Relaxed structures: Li2NiIn

One point defect at a time was put into Li2NiIn: Ni-on-Li antisite (next to 4 In and 4 Li); In-on-Li antisite (next to 4 In and 4 Li); Ni vacancy. The perfect cell has 32 atoms. Its lattice was held, and the atoms relaxed.

A neutral Ni-on-Li antisite (next to 4 In and 4 Li) in Li2NiIn (F-43m), 32-atom cell, relaxed in PBEsol (VASP):
{"group": "F-43m", "cell": {"a": 12.24}, "sites": [["In", "16e", 0.1222, 0.1222, 0.1222], ["In", "16e", 0.1249, 0.1249, 0.6249], ["Li", "4b", 0, 0, 0.5], ["Li", "16e", 0.1232, 0.1232, 0.8768], ["Li", "16e", 0.1246, 0.1246, 0.3754], ["Li", "24g", 0.0012, 0.25, 0.25], ["Ni", "4a", 0, 0, 0], ["Ni", "4c", 0.25, 0.25, 0.25], ["Ni", "4d", 0.25, 0.25, 0.75], ["Ni", "24f", 0, 0, 0.2482]]}

A neutral In-on-Li antisite (next to 4 In and 4 Li) in Li2NiIn (F-43m), 32-atom cell, relaxed in PBEsol (VASP):
{"group": "F-43m", "cell": {"a": 12.24}, "sites": [["In", "4d", 0.25, 0.25, 0.75], ["In", "16e", 0.1187, 0.1187, 0.8813], ["In", "16e", 0.126, 0.126, 0.374], ["Li", "4c", 0.25, 0.25, 0.25], ["Li", "16e", 0.1206, 0.1206, 0.6206], ["Li", "16e", 0.1267, 0.1267, 0.1267], ["Li", "24f", 0, 0, 0.2521], ["Ni", "4a", 0, 0, 0], ["Ni", "4b", 0, 0, 0.5], ["Ni", "24g", 0.0051, 0.25, 0.75]]}

A neutral Ni vacancy in Li2NiIn (F-43m), 32-atom cell, relaxed in PBEsol (VASP):
{"group": "F-43m", "cell": {"a": 12.24}, "sites": [["In", "16e", 0.1251, 0.1251, 0.3749], ["In", "16e", 0.1276, 0.1276, 0.8724], ["Li", "4c", 0.25, 0.25, 0.25], ["Li", "4d", 0.25, 0.25, 0.75], ["Li", "16e", 0.1228, 0.1228, 0.1228], ["Li", "16e", 0.125, 0.125, 0.625], ["Li", "24f", 0, 0, 0.255], ["Ni", "4b", 0, 0, 0.5], ["Ni", "24g", 0.0003, 0.25, 0.25]]}
